Computed properties of Sr2RhO2S2 (I4/mmm)

Sr2RhO2S2 was derived from Sr2IrO2S2 (I4/mmm; itself made from Sr2IrO4 by substitution) by replacing Ir by Rh.

Structure relaxed by PBEsol in the program Quantum ESPRESSO. Relaxed separately: the machine-learned potential MACE-MPA-0.

Computing times, on virtual CPUs of a shared server
Method | k-points | One run
PBEsol (Quantum ESPRESSO) | 9×9×9 | 2.5 min on 8 CPUs
MACE-MPA-0 | n/a | under 1 s on 1 CPU
One run is the wall time to compute the 7-atom cell from scratch, at fixed geometry with those k-points, plus any analysis of its bands, orbitals and charges, which differs between methods.

A machine-learned potential finds that this structure, once disturbed, distorts and gains at least 18 meV per atom. The density of states is a broadened average over interpolated bands, and can be 20% or more from the value at the Fermi level itself. The formation energy's elemental references include the S8 molecule. The spins were started parallel, and another order may lie lower.

The crystal is tetragonal (I4/mmm). Its primitive cell in POSCAR format:
Sr2RhO2S2
1.0
-4.0606 0 0
0 4.0606 0
2.0303 -2.0303 -7.2491
O S Sr Rh
2 2 2 1
Direct
0.5 0 0
0 0.5 0
0.1658 0.1658 0.3315
0.8342 0.8342 0.6685
0.3764 0.3764 0.7528
0.6236 0.6236 0.2472
0 0 0

Formation energy (eV/atom): PBEsol gives −1.637, MACE-MPA-0 gives −1.587
Spin moment per atom (μB): PBEsol gives 0.15
Volume per atom (Å³): PBEsol gives 17.08, MACE-MPA-0 gives 19.00
Bulk modulus (GPa): MACE-MPA-0 gives 63
Density of states at E_F (states/eV per atom): PBEsol gives 0.72

It has no band gap in PBEsol, and the states at the Fermi level are mainly Rh d and O p.

At 0 K, MACE-MPA-0 finds it unstable, with imaginary vibration at the zone centre (down to 84i cm⁻¹).